Orthorhombic Hg3PbS2Se2 from first principles

This crystal was built from Hg3ZnS2Se2 (Cmm2; itself made from Cd3ZnS4 by substitution) by replacing Zn by Pb.

Method
We optimised the atoms and lattice with plane-wave r2SCAN in VASP, keeping the symmetry. We then ran the hybrid HSE06 (VASP) on the result. For comparison we relaxed it with PBEsol (GPAW).

Computing times, on virtual CPUs of a shared Intel Xeon server
Method | k-points | One run
r2SCAN (VASP) | 5×5×4 | not given
PBEsol (GPAW) | 5×5×4 | 2.7 min on 2 CPUs
TM (VASP) | 5×5×4 | not given
MS2 (VASP) | 5×5×4 | not given
B1WC (VASP) | 3×3×3 | not given
HSE06 (VASP) | 3×3×3 | not given
HSE06+BSE (VASP) | 5×5×5 | not given
One run is the wall time to compute the 8-atom cell from scratch, at fixed geometry with those k-points, plus any analysis of its bands, orbitals and charges, which differs between methods. The time of a method with +BSE in its name includes its semilocal bands and screening, but not the run whose gap it borrows.

Spin-orbit coupling is left out of the properties listed below, though the crystal holds Hg and Pb. The formation energy's elemental references include the S8 molecule. Optical values are for the mean permittivity over polarisations, from direct transitions, broadened by 0.1 eV or more, and lack excitons, local fields and phonons. They have a k-mesh of their own (8×8×6), which can leave them a few per cent off. For HSE06 they come from the transitions of r2SCAN, all moved by the difference between the direct gaps, which can jump by a few tenths of an eV where that gap changes its k-point or its bands. The onset of absorption is not the band gap. In tests on known crystals, it was typically 23% too low in PBEsol and 8% too low in r2SCAN, but 9% too high with the hybrid HSE06. In tests on transparent crystals, the index at 589 nm was typically 11% too high in PBEsol and 6% too high in r2SCAN, and 3 or 4% off with the hybrid HSE06.

Structure
{"space_group": "Cmm2 (No. 35)", "abc_angstrom": [8.571, 9.751, 5.504], "angles": [90, 90, 90], "sites": [["S", "4e", 0, 0.2851, 0.7538], ["Pb", "2a", 0, 0, 0.8978], ["Se", "4d", 0.2322, 0, 0.2707], ["Hg", "4c", 0.25, 0.25, 0.5118], ["Hg", "2b", 0, 0.5, 0.0297]]}

Hg has 2 S at 2.55 to 2.59 and 2 Se at 2.65 to 2.78 Å; Pb has 2 S at 2.89 and 2 Se at 2.86 Å.

Properties
Property | Method and value
Band gap (eV) | r2SCAN gives 0.64, HSE06 gives 1.07, PBEsol gives 0.50
Formation energy (eV/atom) | r2SCAN gives −0.255, PBEsol gives −0.222
Volume per atom (Å³) | r2SCAN gives 28.75, PBEsol gives 28.42
Onset of strong absorption (10 per μm), in eV | r2SCAN gives 1.75, HSE06 gives 2.13, PBEsol gives 1.47
Reflectance at 589 nm (%) | r2SCAN gives 34.0, HSE06 gives 30.7, PBEsol gives 34.8
Refractive index at 589 nm | r2SCAN gives 3.50, HSE06 gives 3.42, PBEsol gives 3.34

In r2SCAN the gap is indirect; the valence edge is mainly S p and Se p.

Stability
At 0 K, the machine-learned potential PET-MAD-S 1.6 finds a vibration that is very soft or unstable.